Relaxed structures: ZnSe

In ZnSe, one Se atom in 18 was replaced by As or I. All runs used one cell of 36 atoms, in which the atoms and the lattice relaxed.

As substituting for Se in ZnSe (P63mc), 1 in 18, relaxed in PBEsol (GPAW):
{"group": "R3m", "cell": {"a": 11.892, "c": 19.666}, "sites": [["As", "3a", 0, 0, 0.0128], ["Se", "3a", 0, 0, 0.347], ["Se", "3a", 0, 0, 0.6795], ["Se", "9b", 0.2216, 0.1108, 0.8458], ["Se", "9b", 0.2217, 0.4434, 0.8477], ["Se", "9b", 0.222, 0.444, 0.18], ["Se", "18c", 0.001, 0.3335, 0.6803], ["Zn", "3a", 0, 0, 0.2225], ["Zn", "3a", 0, 0, 0.5552], ["Zn", "3a", 0, 0, 0.8923], ["Zn", "9b", 0.2165, 0.1082, 0.0564], ["Zn", "9b", 0.2219, 0.4437, 0.0554], ["Zn", "9b", 0.2221, 0.4442, 0.3889], ["Zn", "18c", 0.0012, 0.3338, 0.5561]]}

I substituting for Se in ZnSe (P63mc), 1 in 18, relaxed in PBEsol (GPAW):
{"group": "R3m", "cell": {"a": 12.065, "c": 19.723}, "sites": [["I", "3a", 0, 0, 0.0134], ["Se", "3a", 0, 0, 0.347], ["Se", "3a", 0, 0, 0.681], ["Se", "9b", 0.2203, 0.4406, 0.5126], ["Se", "9b", 0.2215, 0.1108, 0.5145], ["Se", "9b", 0.2216, 0.4432, 0.8492], ["Se", "18c", 0.0009, 0.331, 0.3469], ["Zn", "3a", 0, 0, 0.2221], ["Zn", "3a", 0, 0, 0.5561], ["Zn", "3a", 0, 0, 0.8716], ["Zn", "9b", 0.2082, 0.4164, 0.7274], ["Zn", "9b", 0.2199, 0.11, 0.3903], ["Zn", "9b", 0.2219, 0.4439, 0.3876], ["Zn", "18c", 0.0014, 0.3344, 0.2221]]}
